Tetragonal CaAl2ZrO6 from first principles

CaAl2ZrO6 was derived from SrAl2ZrO6 (I-42m; itself made from LaAlO3 by substitution) by replacing Sr by Ca.

How was it computed?
The geometry is from PBE (VASP, 520 eV cutoff) under symmetry constraints. Values from the machine-learned potential MACE-MPA-0+D3(BJ) follow a separate relaxation.

Computing times, on virtual CPUs of a shared server
Method | k-points | One run
PBE (VASP) | 7×7×7 | 2.5 min on 1 CPU
MACE-MPA-0+D3(BJ) | n/a | under 1 s on 1 CPU
One run is the wall time to compute the 10-atom cell from scratch, at fixed geometry with those k-points, plus any analysis of its bands, orbitals and charges, which differs between methods.

A machine-learned potential finds that this structure, once disturbed, distorts and gains at least 63 meV per atom.

Where are the atoms?
The crystal is tetragonal (I-42m). Its primitive cell in fractional coordinates:
a, b, c = 5.228, 5.228, 5.228 Å; α, β, γ = 120.33°, 120.33°, 89.44°
O 0.5945 0.5945 0.6392
O 0.9553 0.9553 0.3608
O 0.0447 0.4055 0
O 0.4055 0.0447 0
O 0.5 0 0.5
O 0 0.5 0.5
Al 0.75 0.25 0.5
Al 0.25 0.75 0.5
Ca 0.5 0.5 0
Zr 0 0 0

Zr has 4 O at 2.13 Å.

What does the calculation predict?
Property | PBE | MACE-MPA-0+D3(BJ)
Band gap (eV) | 2.75 | n/a
Formation energy (eV/atom) | −3.042 | −3.278
Volume per atom (Å³) | 10.05 | 9.86
Harmonic-mean electron mass (m_e) | 1.191 | n/a
Harmonic-mean hole mass (m_e) | 1.04 | n/a

In PBE the gap is direct; the valence edge is mainly O p; the conduction edge is mainly Zr d.

What is known of its stability?
At 0 K, MACE-MPA-0+D3(BJ) finds it unstable, with imaginary vibration at the zone centre (down to 250i cm⁻¹).